Computed properties of ScZrZn2 (Fm-3m)

This crystal was modelled from HfZrZn2 (Fm-3m) by replacing Hf by Sc.

How was it computed?
r2SCAN: meta-GGA DFT (our DFT code), gave the structure
HSE06: hybrid DFT (our DFT code), relaxed for itself

Computing times, on virtual CPUs of a shared AMD EPYC server
Method | k-points | One run
r2SCAN (our DFT code) | 11×11×11 | 23 s on 1 CPU
revTPSS (VASP) | 11×11×11 | not given
HSE06 (our DFT code) | 9×9×9 | 40 s on 4 CPUs
One run is the wall time to compute the 4-atom cell from scratch, at fixed geometry with those k-points, plus any analysis of its bands, orbitals and charges, which differs between methods.

The plasma energy is the unscreened one, from the bands' slopes on the Fermi surface, which was sampled on a fine grid of its own, and not on the k-mesh. It is not the plasmon's energy, which is shifted by transitions between bands. Among metals that have been measured, Drude fits to optical data mostly come within 10% of such values for simple and noble metals. They are up to about 40% lower for transition metals and their compounds, and lower still for strongly correlated ones. The resistivity is only the part that phonons cause in a perfect, ordered crystal, by the Boltzmann equation with harmonic phonons and no thermal expansion. In tests, half of 74 compounds measured 1.1 to 2 times r2SCAN's value, or 1.2 to 2.1 times PBEsol's, in part from their defects. A quarter measured more, carbides often several times as much, and a few about a third less than was computed. With a mean free path under about 3 nm a real metal's resistivity begins to saturate. That is left out, and may be why PBEsol puts titanium's and vanadium's about 25% high. Vanadium's is 60% high in r2SCAN, which makes its coupling too strong. HSE06 tends to make a metal's bands too wide and its moments too large, so a GGA is often nearer to measurement.

What does the calculation predict?
Formation energy (eV/atom): r2SCAN gives −0.343, HSE06 gives −0.317
Volume per atom (Å³): r2SCAN gives 18.37, HSE06 gives 18.62
Resistivity from phonons at 300 K (mean over directions), in μΩ cm: r2SCAN gives 48.3
Drude plasma energy (mean over directions), in eV: r2SCAN gives 3.28

It has no band gap in r2SCAN, and the states at the Fermi level are mainly Sc d and Zr d. It has none in HSE06 either. Local-orbital LDA in the program SIESTA disagrees on the volume per atom, giving 17.02 Å³.

What is known of its stability?
At 0 K, r2SCAN finds no imaginary vibration in a supercell of 256 atoms.

Where are the atoms?
The crystal is cubic, Fm-3m (No. 225), with a = 6.649 Å. Its sites are Zn 8c (1/4, 1/4, 1/4); Zr 4b (0, 0, 1/2); Sc 4a (0, 0, 0).